Trigonal LaMn3B4O12 from first principles

The starting structure is that of GdCr3B4O12 (R32), with Cr replaced by Mn, and Gd replaced by La.

Method
VASP relaxed the atoms and the lattice in PBE+U, with PBE PAW potentials (B, O, Mn_pv, La), a 520 eV cutoff, Gaussian smearing of 0.05 eV, U = 3.9 eV on Mn d and 4×4×4 k-points along the computed cell's own vectors. r2SCAN was run once at that geometry, with no U, from the same starting spins. The spins are collinear and spin–orbit coupling is left out, so no moment has an orbital part. An atom's moment is the part within a sphere round it, so the atoms' moments needn't add up to the cell's. In a test, such moments on V to Ni lay typically 0.2 to 0.4 μB from measured ordered moments. In a test, a search of spin orders like the one below ended with antiparallel spins for three in four known antiferromagnets, and with parallel ones for seven in eight ferromagnets.

Computing times, on virtual CPUs of a shared server
Method | k-points | Work | Runs | Total CPU time
PBE+U (VASP) | 4×4×4 | 1 cell of 20 atoms, relaxed | 5 | 72 min
r2SCAN (VASP) | 4×4×4 | 1 cell of 20 atoms, fixed geometry | 1 | 22 min
A total includes any relaxation, mostly from another method's geometry, and further runs for band edges, spin states, other properties or references, whose cells and meshes can differ.

A machine-learned potential finds that the relaxed structure, once disturbed, distorts and gains about 27 meV per atom or more. In a metal, r2SCAN tends to overstate moments. The PBE+U formation energy is against the pure elements, each relaxed by the same method but with no U on Mn. It includes the fitted corrections of Wang et al. (2021) that the Materials Project uses: −0.687 eV for each O and −1.668 eV for each Mn. In a test on known compounds, such values lay typically 0.05 eV per atom from measured enthalpies, and over 0.18 in one case of ten. It doesn't show whether the crystal is stable against other compounds.

Structure
The crystal is trigonal, R32 (No. 155, hexagonal axes), with a = 9.745 Å, c = 7.883 Å. These and the sites are of the conventional cell, and the computed one has 20 atoms.

Element | Site | Position | Spin moment in PBE+U (μB) | Spin moment in r2SCAN (μB)
B | 3a | 0, 0, 0 | 0.04 | 0.04
B | 9d | 0, 0.5517, 0 | 0.02 | 0.02
O | 9d | 0, 0.1427, 0 | −0.09 | −0.03
O | 9d | 0, 0.4077, 0 | −0.10 | −0.05
O | 18f | 0.2108, 0.1898, 0.3129 | −0.03 | 0.00
Mn | 9e | 0, 0.4515, 1/2 | 4.12 | 3.91
La | 3b | 0, 0, 1/2 | 0.02 | 0.02

Results
Net spin moment of the 20-atom cell: PBE+U gives 12.00 μB, r2SCAN gives 12.00 μB
Formation energy: PBE+U gives −2.661 eV/atom
Volume: PBE+U gives 10.81 Å³ per atom

In PBE+U the state given has parallel spins, and no gap or one of under 0.1 eV. Its spins started with sizes of 5 μB on Mn. The crystal was first relaxed from a start with parallel spins, and one other pattern of signs was then tried at that geometry. The first state is the one given. The other had antiparallel spins that don't cancel, with a net moment of 4.03 μB for this cell, and lay 104 meV per atom of Mn above it. An order that wasn't tried may lie lower. The relaxation kept the symmetry of the atoms and their starting spins. Any distortions of under 0.02 Å were then averaged out.